Relaxed structures: Pt2GeSi

The outermost plane of Ge on both faces of a (100) film of Pt2GeSi was replaced by Zr, Sn or Pb. The film has 16 atoms in its cell. They relaxed, at the in-plane lattice that an earlier step gave it.

A (100) film of Pt2GeSi, about 7 Å thick (on the ordered crystal's own axes), relaxed in LDA (GPAW):
16
Lattice="5.6694 0 0 0 5.9645 0 0 0 18.4305" pbc="T T F"
Ge 5.275 0.433 6.336
Si 2.451 2.629 6.625
Pt 4.28 4.172 6.733
Pt 1.49 4.77 6.727
Pt 1.44 1.169 8.247
Pt 4.184 1.766 8.252
Si 3.183 5.462 8.329
Ge 0.315 3.458 8.381
Ge 5.354 0.476 10.05
Si 2.487 2.48 10.101
Pt 4.229 4.151 10.184
Pt 1.486 4.748 10.179
Pt 1.389 1.19 11.697
Pt 4.179 1.787 11.704
Si 3.218 5.611 11.805
Ge 0.395 3.415 12.094

A (100) film of Pt2GeSi, about 7 Å thick (on the ordered crystal's own axes), with Zr for the outermost Ge, relaxed in LDA (GPAW):
16
Lattice="5.6694 0 0 0 5.9645 0 0 0 18.7581" pbc="T T F"
Zr 5.157 0.687 6.486
Si 2.569 2.507 6.584
Pt 4.338 4.168 6.827
Pt 1.551 4.732 6.861
Pt 1.416 1.134 8.315
Ge 0.328 3.388 8.432
Si 3.267 5.462 8.459
Pt 4.159 1.779 8.654
Pt 1.511 4.761 10.104
Ge 5.341 0.406 10.326
Si 2.402 2.48 10.299
Pt 4.254 4.116 10.443
Pt 1.332 1.186 11.932
Pt 4.119 1.749 11.897
Si 3.101 5.49 12.174
Zr 0.513 3.67 12.272

A (100) film of Pt2GeSi, about 7 Å thick (on the ordered crystal's own axes), with Sn for the outermost Ge, relaxed in LDA (GPAW):
16
Lattice="5.6694 0 0 0 5.9645 0 0 0 18.7581" pbc="T T F"
Sn 5.23 0.584 6.219
Si 2.442 2.587 6.779
Pt 4.275 4.127 6.87
Pt 1.503 4.738 6.893
Pt 1.427 1.164 8.413
Pt 4.157 1.763 8.506
Ge 0.296 3.437 8.528
Si 3.21 5.458 8.466
Ge 5.373 0.455 10.23
Si 2.46 2.476 10.292
Pt 4.242 4.146 10.346
Pt 1.512 4.745 10.252
Pt 1.395 1.145 11.888
Pt 4.166 1.755 11.865
Si 3.227 5.569 11.979
Sn 0.439 3.567 12.539

A (100) film of Pt2GeSi, about 7 Å thick (on the ordered crystal's own axes), with Pb for the outermost Ge, relaxed in LDA (GPAW):
16
Lattice="5.6694 0 0 0 5.9645 0 0 0 18.7581" pbc="T T F"
Pb 5.23 0.654 6.051
Si 2.452 2.575 6.779
Pt 4.284 4.12 6.875
Pt 1.509 4.72 6.911
Pt 1.421 1.167 8.415
Pt 4.143 1.746 8.529
Ge 0.285 3.42 8.528
Si 3.219 5.455 8.461
Ge 5.385 0.438 10.23
Pt 1.527 4.728 10.229
Si 2.45 2.473 10.297
Pt 4.249 4.149 10.343
Pt 4.16 1.738 11.847
Pt 1.386 1.138 11.883
Si 3.217 5.557 11.979
Pb 0.439 3.636 12.707
